Relaxed structures: Sr2ZrVO6

Biaxial strain was applied to Sr2ZrVO6 in the (001) plane. Positive strain is tensile. The atoms and the rest of the lattice relaxed, so that the only stress is the imposed one.

Sr2ZrVO6 (P4/mmm), +1.5% biaxial strain in the (001) plane, spin-polarized, relaxed in PBE:
{"group": "P4/mmm", "cell": {"a": 5.755, "c": 4.022}, "sites": [["O", "1a", 0, 0, 0], ["O", "1c", 0.5, 0.5, 0], ["O", "4k", 0.2404, 0.2404, 0.5], ["Sr", "2f", 0, 0.5, 0], ["V", "1b", 0, 0, 0.5], ["Zr", "1d", 0.5, 0.5, 0.5]]}

Sr2ZrVO6 (P4/mmm), +3% biaxial strain in the (001) plane, spin-polarized, relaxed in PBE:
{"group": "P4/mmm", "cell": {"a": 5.84, "c": 3.991}, "sites": [["O", "1a", 0, 0, 0], ["O", "1c", 0.5, 0.5, 0], ["O", "4k", 0.2408, 0.2408, 0.5], ["Sr", "2f", 0, 0.5, 0], ["V", "1b", 0, 0, 0.5], ["Zr", "1d", 0.5, 0.5, 0.5]]}

Sr2ZrVO6 (P4/mmm), +4.5% biaxial strain in the (001) plane, spin-polarized, relaxed in PBE:
{"group": "P4/mmm", "cell": {"a": 5.925, "c": 3.963}, "sites": [["O", "1a", 0, 0, 0], ["O", "1c", 0.5, 0.5, 0], ["O", "4k", 0.2411, 0.2411, 0.5], ["Sr", "2f", 0, 0.5, 0], ["V", "1b", 0, 0, 0.5], ["Zr", "1d", 0.5, 0.5, 0.5]]}

Sr2ZrVO6 (P4/mmm), +4.5% biaxial strain in the (001) plane, other dimensions held, spin-polarized, relaxed in PBE:
{"group": "P4/mmm", "cell": {"a": 5.925, "c": 4.056}, "sites": [["O", "1a", 0, 0, 0], ["O", "1c", 0.5, 0.5, 0], ["O", "4k", 0.241, 0.241, 0.5], ["Sr", "2f", 0, 0.5, 0], ["V", "1b", 0, 0, 0.5], ["Zr", "1d", 0.5, 0.5, 0.5]]}
